Monoclinic HfZrTi2S8 from first principles

HfZrTi2S8 was derived from HfZrSn2S8 (C2/m; itself made from SnS2 by substitution) by replacing Sn by Ti.

Method
Structure relaxed by r2SCAN in the program VASP. Relaxed separately: PBE (VASP) and the machine-learned potential PET-OMAD-S.

Computing times, on virtual CPUs of a shared server
Method | k-points | One run
r2SCAN (VASP) | 6×6×6 | not given
r2SCAN (GPAW) | 6×6×6 | 9 min on 8 CPUs
PBE (VASP) | 6×6×6 | not given
r2SCAN+rVV10 (VASP) | 6×6×6 | not given
PET-OMAD-S | n/a | under 1 s on 1 CPU
One run is the wall time to compute the 12-atom cell from scratch, at fixed geometry with those k-points, plus any analysis of its bands, orbitals and charges, which differs between methods.

The formation energy's elemental references include the S8 molecule.

Structure
{"space_group": "C2/m (No. 12)", "abc_angstrom": [12.424, 7, 7.319], "angles": [90, 125.59, 90], "sites": [["S", "4i", 0.2477, 0, 0.2306], ["S", "8j", 0.4926, 0.2522, 0.2401], ["S", "4i", 0.7499, 0, 0.233], ["Zr", "2d", 0, 0.5, 0.5], ["Ti", "4e", 0.25, 0.25, 0], ["Hf", "2b", 0, 0.5, 0]]}

Hf has 6 S at 2.53 Å; Zr has 6 S at 2.55 to 2.56 Å; Ti has 6 S at 2.44 to 2.45 Å.

Properties
Property | Method and value
Band gap (eV) | r2SCAN gives 0.15, PBE gives 0.00
Formation energy (eV/atom) | r2SCAN gives −1.644, PBE gives −1.400, PET-OMAD-S gives −1.457
Volume per atom (Å³) | r2SCAN gives 21.57, PBE gives 21.70, PET-OMAD-S gives 20.40
Bulk modulus (GPa) | PET-OMAD-S gives 45

The r2SCAN gap is so narrow that the bands may be crossed or inverted.

Stability
At 0 K, PET-OMAD-S finds no imaginary vibration at the zone centre.